Relaxed structures: SnTe2

In a sheet of SnTe2, a fraction x of the Te atoms was replaced by Se. Every composition used one cell of 9 atoms with 6 of these sites, and the atoms and the in-plane lattice relaxed.

A sheet of Sn3Te4Se2, relaxed in PBE (VASP):
9
Lattice="-0.0033 7.0242 0 -6.0783 -3.5093 0 0 0 16.5061" pbc="T T F"
Te -2.048 3.522 6.464
Te -0.006 7.003 6.464
Se -4.04 0.009 6.699
Sn -4.094 -2.267 8.253
Sn -6.038 1.101 8.253
Sn -2.027 1.172 8.253
Se -0.014 2.334 9.807
Te -4.052 2.365 10.042
Te -2.009 5.846 10.042

A sheet of SnTeSe, relaxed in PBE (VASP):
9
Lattice="0 6.9448 0 -6.011 -3.4724 0 0 0 16.4593" pbc="T T F"
Te -4.023 -0.011 6.454
Te -1.988 3.462 6.454
Se 0 0.014 6.695
Sn -2.002 1.113 8.256
Sn -4.009 4.585 8.256
Sn 0 4.718 8.258
Se -2.018 -1.164 9.82
Se -3.993 2.309 9.82
Te 0 2.336 10.055

A sheet of Sn3TeSe5, relaxed in PBE (VASP):
9
Lattice="0 6.7814 0 -5.8729 -3.3907 0 0 0 16.3659" pbc="T T F"
Te -1.958 3.391 6.38
Se -3.915 0 6.627
Se 0 0 6.627
Sn -3.947 -2.242 8.209
Sn -5.842 1.148 8.209
Sn -1.958 1.094 8.209
Se -3.903 2.268 9.795
Se -0.012 2.268 9.795
Se -1.958 5.637 9.795
